AgAuO (P4/mmm)

AgAuO was modelled from InCuO (Cmme; itself made from Cu2O by substitution) by replacing Cu by Li, then replacing In by Ag, then replacing Li by Au.

How was it computed?
VASP relaxed the cell in PBE, with PBE PAW potentials (O, Ag, Au), a 520 eV cutoff, Gaussian smearing of 0.1 eV. A copy was also relaxed with the machine-learned potential SevenNet-0 and r2SCAN (VASP).

Computing times, on virtual CPUs of a shared server
Method | k-points | One run
PBE (VASP) | 11×11×8 | 32 s on 1 CPU
r2SCAN (VASP) | 11×11×8 | 71 s on 1 CPU
SevenNet-0 | n/a | under 1 s on 1 CPU
One run is the wall time to compute the 3-atom cell from scratch, at fixed geometry with those k-points, plus any analysis of its bands, orbitals and charges, which differs between methods.

A machine-learned potential finds that this structure, once disturbed, distorts and gains at least 273 meV per atom. The density of states is a broadened average over interpolated bands, and can be 20% or more from the value at the Fermi level itself. The Fermi velocity is from interpolated bands, which at times puts it 10 to 20% too low.

What does the calculation predict?
Formation energy (eV/atom): PBE gives 0.214, SevenNet-0 gives 0.184
Volume per atom (Å³): PBE gives 16.50, SevenNet-0 gives 15.51, r2SCAN gives 16.04
Density of states at E_F (states/eV per atom): PBE gives 0.24, r2SCAN gives 0.22
Highest phonon at Γ (cm⁻¹): PBE gives 412, SevenNet-0 gives 440, r2SCAN gives 451
Mean Fermi velocity (10⁵ m/s): PBE gives 7.4, r2SCAN gives 7.5

It has no band gap in PBE, and the states at the Fermi level are mainly Au d and O p.

What is known of its stability?
At 0 K, PBE finds it unstable, with imaginary vibration at the zone centre (down to 30i cm⁻¹). In PBE it is unstable against its elements.

Where are the atoms?
The crystal is tetragonal (P4/mmm). Its primitive cell in JSON:
{"lattice_angstrom": [[3.3394, 0.0, 0.0], [0.0, 0.0, 3.3394], [0.0, -4.4399, 0.0]], "species": ["O", "Au", "Ag"], "fractional": [[0.0, 0.5, 0.5], [0.5, 0.0, 0.5], [0.0, 0.5, 0.0]]}